Relaxed structures: Li3Ti2Ni2O8

In Li3Ti2Ni2O8, one Ni atom in 4 (site 1 of 2) was replaced by Co, Cu or Ir. All runs used one cell of 30 atoms, in which the atoms and the lattice relaxed.

Li3Ti2Ni2O8 (C2/m), spin-polarized, relaxed in LDA (Quantum ESPRESSO):
{"group": "C2/m", "cell": {"a": 9.83, "b": 5.76, "c": 5.771, "beta": 125.57}, "sites": [["Li", "2a", 0, 0, 0], ["Li", "4e", 0.25, 0.25, 0], ["Ni", "2b", 0, 0.5, 0], ["Ni", "2d", 0, 0.5, 0.5], ["O", "4i", 0.2447, 0, 0.7216], ["O", "4i", 0.2466, 0, 0.2647], ["O", "8j", 0.0064, 0.2746, 0.2405], ["Ti", "4f", 0.25, 0.25, 0.5]]}

Co substituting for Ni (site 1 of 2) in Li3Ti2Ni2O8 (C2/m), 1 in 4, spin-polarized, relaxed in LDA (Quantum ESPRESSO):
{"group": "P2/m", "cell": {"a": 5.78, "b": 5.768, "c": 7.934, "beta": 90.19}, "sites": [["Co", "1g", 0.5, 0, 0.5], ["Li", "1a", 0, 0, 0], ["Li", "1h", 0.5, 0.5, 0.5], ["Li", "4o", 0.2508, 0.2498, 0.7512], ["Ni", "1b", 0, 0.5, 0], ["Ni", "1c", 0, 0, 0.5], ["Ni", "1e", 0.5, 0.5, 0], ["O", "2m", 0.0197, 0, 0.2465], ["O", "2m", 0.4818, 0, 0.2597], ["O", "2n", 0.0243, 0.5, 0.2605], ["O", "2n", 0.481, 0.5, 0.2547], ["O", "4o", 0.2341, 0.2752, 0.0077], ["O", "4o", 0.2657, 0.2258, 0.4974], ["Ti", "4o", 0.2483, 0.2516, 0.2557]]}

Cu substituting for Ni (site 1 of 2) in Li3Ti2Ni2O8 (C2/m), 1 in 4, spin-polarized, relaxed in LDA (Quantum ESPRESSO):
{"group": "P2/m", "cell": {"a": 5.774, "b": 5.775, "c": 8.023, "beta": 91.0}, "sites": [["Cu", "1g", 0.5, 0, 0.5], ["Li", "1a", 0, 0, 0], ["Li", "1h", 0.5, 0.5, 0.5], ["Li", "4o", 0.2454, 0.2518, 0.2496], ["Ni", "1b", 0, 0.5, 0], ["Ni", "1c", 0, 0, 0.5], ["Ni", "1e", 0.5, 0.5, 0], ["O", "2m", 0.0167, 0, 0.7524], ["O", "2m", 0.4695, 0, 0.7805], ["O", "2n", 0.0182, 0.5, 0.7664], ["O", "2n", 0.4823, 0.5, 0.7482], ["O", "4o", 0.2318, 0.2794, 0.9962], ["O", "4o", 0.2574, 0.2344, 0.5124], ["Ti", "4o", 0.256, 0.2453, 0.7491]]}
